Relaxed structures: AlN

In AlN, one Al atom in 16 was replaced by Mn or Au. All runs used one cell of 32 atoms, in which the atoms and the lattice relaxed.

Mn substituting for Al in AlN (Fm-3m), 1 in 16, spin-polarized, relaxed in r2SCAN:
{"group": "Im-3m", "cell": {"a": 8.106}, "sites": [["Al", "6b", 0, 0, 0.5], ["Al", "24h", 0, 0.2505, 0.2505], ["Mn", "2a", 0, 0, 0], ["N", "8c", 0.25, 0.25, 0.25], ["N", "12d", 0, 0.25, 0.5], ["N", "12e", 0, 0, 0.2555]]}

Mn substituting for Al in AlN (Fm-3m), 1 in 16, spin-polarized, relaxed in PBEsol:
{"group": "Im-3m", "cell": {"a": 8.113}, "sites": [["Al", "6b", 0, 0, 0.5], ["Al", "24h", 0, 0.2502, 0.2502], ["Mn", "2a", 0, 0, 0], ["N", "8c", 0.25, 0.25, 0.25], ["N", "12d", 0, 0.25, 0.5], ["N", "12e", 0, 0, 0.2546]]}

Mn substituting for Al in AlN (Fm-3m), 1 in 16, spin-polarized, relaxed in r2SCAN+rVV10:
{"group": "Im-3m", "cell": {"a": 8.097}, "sites": [["Al", "6b", 0, 0, 0.5], ["Al", "24h", 0, 0.2505, 0.2505], ["Mn", "2a", 0, 0, 0], ["N", "8c", 0.25, 0.25, 0.25], ["N", "12d", 0, 0.25, 0.5], ["N", "12e", 0, 0, 0.2554]]}

Au substituting for Al in AlN (Fm-3m), 1 in 16, spin-polarized, relaxed in r2SCAN:
{"group": "Im-3m", "cell": {"a": 8.179}, "sites": [["Al", "6b", 0, 0, 0.5], ["Al", "24h", 0, 0.2523, 0.2523], ["Au", "2a", 0, 0, 0], ["N", "8c", 0.25, 0.25, 0.25], ["N", "12d", 0, 0.25, 0.5], ["N", "12e", 0, 0, 0.2655]]}

Au substituting for Al in AlN (Fm-3m), 1 in 16, spin-polarized, relaxed in PBEsol:
{"group": "Im-3m", "cell": {"a": 8.189}, "sites": [["Al", "6b", 0, 0, 0.5], ["Al", "24h", 0, 0.2521, 0.2521], ["Au", "2a", 0, 0, 0], ["N", "8c", 0.25, 0.25, 0.25], ["N", "12d", 0, 0.25, 0.5], ["N", "12e", 0, 0, 0.2651]]}

Au substituting for Al in AlN (Fm-3m), 1 in 16, spin-polarized, relaxed in r2SCAN+rVV10:
{"group": "Im-3m", "cell": {"a": 8.169}, "sites": [["Al", "6b", 0, 0, 0.5], ["Al", "24h", 0, 0.2523, 0.2523], ["Au", "2a", 0, 0, 0], ["N", "8c", 0.25, 0.25, 0.25], ["N", "12d", 0, 0.25, 0.5], ["N", "12e", 0, 0, 0.2654]]}
